Orthorhombic MoNiSi2 from first principles

This crystal was built from TiNiSi2 (Pmn21; itself made from TiSi by substitution) by replacing Ti by Mo.

Method
VASP relaxed the cell in PBE, with PBE PAW potentials (Si, Ni, Mo_sv), a 450 eV cutoff, Gaussian smearing of 0.1 eV. A copy was also relaxed with the machine-learned potential PET-OMat-S.

Computing times, on virtual CPUs of a shared server
Method | k-points | One run
PBE (VASP) | 10×7×8 | 2.9 min on 1 CPU
PET-OMat-S | n/a | under 1 s on 1 CPU
One run is the wall time to compute the 8-atom cell from scratch, at fixed geometry with those k-points, plus any analysis of its bands, orbitals and charges, which differs between methods.

The density of states is a broadened average over interpolated bands, and can be 20% or more from the value at the Fermi level itself. The orbitals' densities at the program's own Fermi level add up to more than the PBE density of states. Two such values in three are over 10% too low, and some by half. The properties listed below are for a state with no moment on Ni.

Structure
data_MoNiSi2
_symmetry_space_group_name_H-M 'Pmn21'
_symmetry_Int_Tables_number 31
_cell_length_a 4.162
_cell_length_b 5.186
_cell_length_c 4.757
_cell_angle_alpha 90
_cell_angle_beta 90
_cell_angle_gamma 90
loop_
_atom_site_label
_atom_site_fract_x
_atom_site_fract_y
_atom_site_fract_z
Si1 0 0.2098 0.8557
Si2 0 0.666 0.6499
Mo1 0 0.084 0.359
Ni1 0 0.5988 0.1353

Properties
Formation energy (eV/atom): PBE gives −0.321, PET-OMat-S gives −0.301
Volume per atom (Å³): PBE gives 12.84, PET-OMat-S gives 12.78
Bulk modulus (GPa): PET-OMat-S gives 190
Density of states at E_F (states/eV per atom): PBE gives 0.21

It has no band gap in PBE, and the states at the Fermi level are mainly Mo d and Ni d.

Stability
At 0 K, PET-OMat-S finds no imaginary vibration in a supercell of 64 atoms.